LaSc2Zn (P4mm)

The starting structure is a calculated one from the Alexandria database (agm003182035).

PBEsol: plane-wave DFT, gave the structure
HSE06: hybrid DFT, relaxed for itself

Computing times, on virtual CPUs of a shared AMD EPYC server
Method | k-points | One run
PBEsol | 12×12×5 | 33 s on 1 CPU
r2SCAN | 12×12×5 | 48 s on 1 CPU
HSE06 | 10×10×4 | 56 s on 4 CPUs
HSE03+SOC | 10×10×4 | 4.2 min on 12 CPUs
One run is the wall time to compute the 4-atom cell from scratch, at fixed geometry with those k-points, plus any analysis of its bands, orbitals and charges, which differs between methods.

The plasma energy is the unscreened one, from the bands' slopes on the Fermi surface, which was sampled on a fine grid of its own, and not on the k-mesh. It is not the plasmon's energy, which is shifted by transitions between bands. Among metals that have been measured, Drude fits to optical data mostly come within 10% of such values for simple and noble metals. They are up to about 40% lower for transition metals and their compounds, and lower still for strongly correlated ones. The mean over directions is a root mean square. The resistivity is only the part that phonons cause in a perfect, ordered crystal, by the Boltzmann equation with harmonic phonons and no thermal expansion. In tests, half of 74 compounds measured 1.1 to 2 times r2SCAN's value, or 1.2 to 2.1 times PBEsol's, in part from their defects. A quarter measured more, carbides often several times as much, and a few about a third less than was computed. With a mean free path under about 3 nm a real metal's resistivity begins to saturate. That is left out, and may be why PBEsol puts titanium's and vanadium's about 25% high. The mean over directions is the inverse of the mean conductivity, and is near a polycrystal's value. HSE06 tends to make a metal's bands too wide and its moments too large, so a GGA is often nearer to measurement.

Property | Method and value
Formation energy (eV/atom) | PBEsol gives −0.101, HSE06 gives −0.107
Volume per atom (Å³) | PBEsol gives 24.01, HSE06 gives 25.81
Resistivity from phonons at 300 K (mean over directions), in μΩ cm | PBEsol gives 93.2
Drude plasma energy (mean over directions), in eV | PBEsol gives 2.94

It has no band gap in PBEsol, and the states at the Fermi level are mainly Sc d. It has none in HSE06 or HSE03+SOC either.

At 0 K, PBEsol finds no imaginary vibration in a supercell of 128 atoms, though r2SCAN in a DFT program finds an imaginary vibration in a supercell of 128 atoms, which may only come from too few k-points.

The crystal is tetragonal (P4mm). Its primitive cell in JSON:
{"lattice_angstrom": [[3.4052, 0.0, 0.0], [0.0, 3.4052, 0.0], [0.0, 0.0, 8.2812]], "species": ["Sc", "Sc", "Zn", "La"], "fractional": [[0.0, 0.0, 0.4348], [0.5, 0.5, 0.6874], [0.5, 0.5, 0.2583], [0.0, 0.0, 0.0007]]}